Relaxed structures: Bi2O2Se

The amount of Ga in Bi2O2Se was varied, by putting it in place of one Bi atom in cells of 25 and 10 atoms. In each cell the atoms and the lattice relaxed.

Bi2O2Se (I4/mmm), relaxed in r2SCAN+SOC (our DFT code):
{"group": "I4/mmm", "cell": {"a": 3.896, "c": 12.305}, "sites": [["Bi", "4e", 0, 0, 0.3527], ["O", "4d", 0, 0.5, 0.25], ["Se", "2a", 0, 0, 0]]}

Bi2O2Se (I4/mmm), relaxed in r2SCANh (our DFT code):
{"group": "I4/mmm", "cell": {"a": 3.88, "c": 12.248}, "sites": [["Bi", "4e", 0, 0, 0.3522], ["O", "4d", 0, 0.5, 0.25], ["Se", "2a", 0, 0, 0]]}

Bi2O2Se (I4/mmm), relaxed in PBEsol+D3 (SIESTA):
{"group": "I4/mmm", "cell": {"a": 3.886, "c": 12.116}, "sites": [["Bi", "4e", 0, 0, 0.3561], ["O", "4d", 0, 0.5, 0.25], ["Se", "2a", 0, 0, 0]]}

Ga substituting for Bi in Bi2O2Se (I4/mmm), 10% Ga, relaxed in HSE06 (our DFT code):
{"group": "I4", "cell": {"a": 8.641, "c": 12.3}, "sites": [["Bi", "2a", 0, 0, 0.3671], ["Bi", "8c", 0.1031, 0.3111, 0.8549], ["Bi", "8c", 0.1076, 0.2977, 0.149], ["Ga", "2a", 0, 0, 0.7263], ["O", "4b", 0, 0.5, 0.2453], ["O", "8c", 0.0965, 0.8059, 0.7476], ["O", "8c", 0.1, 0.7972, 0.2444], ["Se", "2a", 0, 0, 0.992], ["Se", "8c", 0.0974, 0.2984, 0.4851]]}

Ga substituting for Bi in Bi2O2Se (I4/mmm), 10% Ga, relaxed in PBEsol (our DFT code):
{"group": "I4", "cell": {"a": 8.626, "c": 12.143}, "sites": [["Bi", "2a", 0, 0, 0.3625], ["Bi", "8c", 0.1022, 0.3088, 0.8551], ["Bi", "8c", 0.1051, 0.2984, 0.1438], ["Ga", "2a", 0, 0, 0.7172], ["O", "4b", 0, 0.5, 0.2454], ["O", "8c", 0.0962, 0.8064, 0.7472], ["O", "8c", 0.0997, 0.7993, 0.246], ["Se", "2a", 0, 0, 0.996], ["Se", "8c", 0.0994, 0.3006, 0.4913]]}

Ga substituting for Bi in Bi2O2Se (I4/mmm), 10% Ga, relaxed in r2SCAN (our DFT code):
{"group": "I4", "cell": {"a": 8.671, "c": 12.305}, "sites": [["Bi", "2a", 0, 0, 0.3676], ["Bi", "8c", 0.1027, 0.3106, 0.8537], ["Bi", "8c", 0.1069, 0.2966, 0.1473], ["Ga", "2a", 0, 0, 0.7213], ["O", "4b", 0, 0.5, 0.2455], ["O", "8c", 0.0962, 0.8072, 0.7472], ["O", "8c", 0.1002, 0.7974, 0.2451], ["Se", "2a", 0, 0, 0.9985], ["Se", "8c", 0.0976, 0.2981, 0.4871]]}

Ga substituting for Bi in Bi2O2Se (I4/mmm), 10% Ga, relaxed in r2SCAN+SOC (our DFT code):
{"group": "I4", "cell": {"a": 8.697, "c": 12.398}, "sites": [["Bi", "2a", 0, 0, 0.3861], ["Bi", "8c", 0.1043, 0.3115, 0.8502], ["Bi", "8c", 0.1058, 0.2924, 0.1471], ["Ga", "2a", 0, 0, 0.7214], ["O", "4b", 0, 0.5, 0.2459], ["O", "8c", 0.0957, 0.808, 0.7475], ["O", "8c", 0.1026, 0.7932, 0.2426], ["Se", "2a", 0, 0, 0.008], ["Se", "8c", 0.0966, 0.2938, 0.4858]]}

Ga substituting for Bi in Bi2O2Se (I4/mmm), 10% Ga, relaxed in r2SCANh (our DFT code):
{"group": "I4", "cell": {"a": 8.645, "c": 12.283}, "sites": [["Bi", "2a", 0, 0, 0.371], ["Bi", "8c", 0.1032, 0.3108, 0.8531], ["Bi", "8c", 0.107, 0.2959, 0.1479], ["Ga", "2a", 0, 0, 0.722], ["O", "4b", 0, 0.5, 0.2457], ["O", "8c", 0.0964, 0.8072, 0.7472], ["O", "8c", 0.1007, 0.7964, 0.2446], ["Se", "2a", 0, 0, 0.9993], ["Se", "8c", 0.0971, 0.2966, 0.4862]]}

Ga substituting for Bi in Bi2O2Se (I4/mmm), 10% Ga, relaxed in PBEsol+D3 (SIESTA):
{"group": "I4", "cell": {"a": 8.645, "c": 12.087}, "sites": [["Bi", "2a", 0, 0, 0.3643], ["Bi", "8c", 0.1012, 0.3055, 0.855], ["Bi", "8c", 0.1032, 0.2983, 0.1404], ["Ga", "2a", 0, 0, 0.7035], ["O", "4b", 0, 0.5, 0.2461], ["O", "8c", 0.0957, 0.8074, 0.746], ["O", "8c", 0.1001, 0.8004, 0.2478], ["Se", "2a", 0, 0, 0.9993], ["Se", "8c", 0.0999, 0.2998, 0.4961]]}

Ga substituting for Bi in Bi2O2Se (I4/mmm), 25% Ga, relaxed in HSE06 (our DFT code):
10
Lattice="-3.8474 3.8474 0 3.8402 3.8402 0 -1.9201 -1.9201 -6.2061" pbc="T T T"
Se -1.924 1.924 -5.966
Se 1.92 1.92 -5.82
Bi 0 0 -4.546
Bi -0.004 3.844 -4.356
O 0.035 1.926 -2.99
O 1.915 3.805 -2.99
O -1.922 3.882 -2.99
O -0.042 5.762 -2.99
Ga 1.92 1.92 -2.767
Bi -1.924 1.924 -1.822

Ga substituting for Bi in Bi2O2Se (I4/mmm), 25% Ga, relaxed in PBEsol (our DFT code):
10
Lattice="-3.8328 3.8328 0 3.8252 3.8252 0 -1.9126 -1.9126 -6.0651" pbc="T T T"
Se -1.916 1.916 -5.922
Se 1.913 1.913 -5.847
Bi 0 0 -4.459
Bi -0.004 3.829 -4.234
O 0.041 1.913 -2.924
O 1.912 3.784 -2.924
O -1.919 3.874 -2.924
O -0.049 5.744 -2.924
Ga 1.913 1.913 -2.574
Bi -1.916 1.916 -1.658

Ga substituting for Bi in Bi2O2Se (I4/mmm), 25% Ga, relaxed in r2SCAN (our DFT code):
10
Lattice="-3.8517 3.8517 0 3.8449 3.8449 0 -1.9224 -1.9224 -6.1534" pbc="T T T"
Se -1.926 1.926 -5.965
Se 1.922 1.922 -5.875
Bi 0 0 -4.523
Bi -0.003 3.848 -4.292
O 0.045 1.927 -2.963
O 1.917 3.8 -2.963
O -1.924 3.897 -2.963
O -0.052 5.769 -2.963
Ga 1.922 1.922 -2.666
Bi -1.926 1.926 -1.746

Ga substituting for Bi in Bi2O2Se (I4/mmm), 25% Ga, relaxed in r2SCAN+SOC (our DFT code):
10
Lattice="-3.8577 3.8577 0 3.8518 3.8518 0 -1.9259 -1.9259 -6.1799" pbc="T T T"
Se -1.929 1.929 -5.977
Se 1.926 1.926 -5.874
Bi 0 0 -4.565
Bi -0.003 3.855 -4.312
O 0.046 1.934 -2.971
O 1.918 3.806 -2.971
O -1.924 3.904 -2.971
O -0.052 5.776 -2.971
Ga 1.926 1.926 -2.695
Bi -1.929 1.929 -1.772

Ga substituting for Bi in Bi2O2Se (I4/mmm), 25% Ga, relaxed in r2SCANh (our DFT code):
10
Lattice="-3.8405 3.8405 0 3.8345 3.8345 0 -1.9172 -1.9172 -6.152" pbc="T T T"
Se -1.92 1.92 -5.95
Se 1.917 1.917 -5.849
Bi 0 0 -4.52
Bi -0.003 3.838 -4.296
O 0.043 1.923 -2.962
O 1.911 3.791 -2.962
O -1.917 3.884 -2.962
O -0.049 5.752 -2.962
Ga 1.917 1.917 -2.683
Bi -1.92 1.92 -1.766

Ga substituting for Bi in Bi2O2Se (I4/mmm), 25% Ga, relaxed in PBEsol+D3 (SIESTA):
10
Lattice="-3.837 3.837 0 3.8232 3.8232 0 -1.9116 -1.9116 -6.0218" pbc="T T T"
Se -1.919 1.919 -5.947
Se 1.912 1.912 -5.938
Bi 0 0 -4.428
Bi -0.007 3.83 -4.185
O 0.046 1.905 -2.912
O 1.918 3.777 -2.912
O -1.932 3.883 -2.912
O -0.06 5.755 -2.912
Ga 1.912 1.912 -2.421
Bi -1.919 1.919 -1.566
